Computed properties of Mg2TiMnO6 (P4/mmm)

Mg2TiMnO6 was derived from Ca2TiMnO6 (P4/mmm; itself made from CaMnO3 by substitution) by replacing Ca by Mg.

How was it computed?
Structure relaxed by PBEsol in the program VASP. Relaxed separately: the machine-learned potential PET-OMat-S.

Computing times, on virtual CPUs of a shared server
Method | k-points | One run
PBEsol (VASP) | 8×8×4 | 3.4 min on 2 CPUs
PET-OMat-S | n/a | under 1 s on 1 CPU
One run is the wall time to compute the 10-atom cell from scratch, at fixed geometry with those k-points, plus any analysis of its bands, orbitals and charges, which differs between methods.

A machine-learned potential finds that this structure, once disturbed, distorts and gains at least 378 meV per atom. The density of states is a broadened average over interpolated bands, and can be 20% or more from the value at the Fermi level itself. The orbitals' densities at the program's own Fermi level add up to more than the PBEsol density of states. Two such values in three are over 10% too low, and some by half. PBEsol often misses the gap of magnetic compounds like this one. The formation energy's elemental references include antiferromagnetic fcc Mn. Bulk Mg2TiMnO6 was computed with parallel spins. At its relaxed geometry under PBEsol, one antiparallel start ends about 95 meV per magnetic atom lower, so the moment, gap and stability given are not the ground state's.

Where are the atoms?
data_Mg2TiMnO6
_symmetry_space_group_name_H-M 'P4/mmm'
_symmetry_Int_Tables_number 123
_cell_length_a 3.744
_cell_length_b 3.744
_cell_length_c 7.445
_cell_angle_alpha 90
_cell_angle_beta 90
_cell_angle_gamma 90
loop_
_atom_site_label
_atom_site_fract_x
_atom_site_fract_y
_atom_site_fract_z
O1 0 0 0.2574
O2 0 0.5 0
O3 0 0.5 0.5
Mg1 0.5 0.5 0.2668
Ti1 0 0 0
Mn1 0 0 0.5

What does the calculation predict?
Formation energy (eV/atom): PBEsol gives −2.220
Spin moment per atom (μB): PBEsol gives 0.30
Volume per atom (Å³): PBEsol gives 10.43, PET-OMat-S gives 10.87
Density of states at E_F (states/eV per atom): PBEsol gives 0.07

It has no band gap in PBEsol, and the states at the Fermi level are mainly O p and Mn d.

What is known of its stability?
At 0 K, PET-OMat-S finds it unstable, with imaginary vibration at the zone centre (down to 236i cm⁻¹).